Relaxed structures: PtCoOSe

Biaxial strain was applied to PtCoOSe in the (10-10) plane. Positive strain is tensile. Indices refer to the conventional cell of the ordered crystal (R3m). The atoms and the rest of the lattice relaxed, so that the only stress is the imposed one.

PtCoOSe (R3m), -1.2% biaxial strain in the (10-10) plane, relaxed in PBE (VASP):
{"group": "Cm", "cell": {"a": 5.521, "b": 3.101, "c": 6.844, "beta": 105.79}, "sites": [["Co", "2a", 0.0087, 0.5, 0.5269], ["O", "2a", 0.388, 0.5, 0.6714], ["Pt", "2a", 0.4911, 0.5, 0.9728], ["Se", "2a", 0.1122, 0, 0.3288]]}

PtCoOSe (R3m), -2.4% biaxial strain in the (10-10) plane, relaxed in PBE (VASP):
{"group": "Cm", "cell": {"a": 5.609, "b": 3.064, "c": 6.779, "beta": 106.33}, "sites": [["Co", "2a", 0.0085, 0.5, 0.5276], ["O", "2a", 0.3848, 0.5, 0.6696], ["Pt", "2a", 0.4913, 0.5, 0.9728], ["Se", "2a", 0.1154, 0, 0.33]]}

PtCoOSe (R3m), -3.6% biaxial strain in the (10-10) plane, relaxed in PBE (VASP):
{"group": "Cm", "cell": {"a": 5.704, "b": 3.026, "c": 6.711, "beta": 106.77}, "sites": [["Co", "2a", 0.0081, 0.5, 0.5284], ["O", "2a", 0.3814, 0.5, 0.6677], ["Pt", "2a", 0.4917, 0.5, 0.9727], ["Se", "2a", 0.1188, 0, 0.3312]]}

PtCoOSe (R3m), -3.6% biaxial strain in the (10-10) plane, other dimensions held, relaxed in PBE (VASP):
{"group": "Cm", "cell": {"a": 5.437, "b": 3.026, "c": 6.677, "beta": 105.75}, "sites": [["Co", "2a", 0.0092, 0.5, 0.5285], ["O", "2a", 0.3852, 0.5, 0.6698], ["Pt", "2a", 0.4911, 0.5, 0.9729], ["Se", "2a", 0.1145, 0, 0.3288]]}
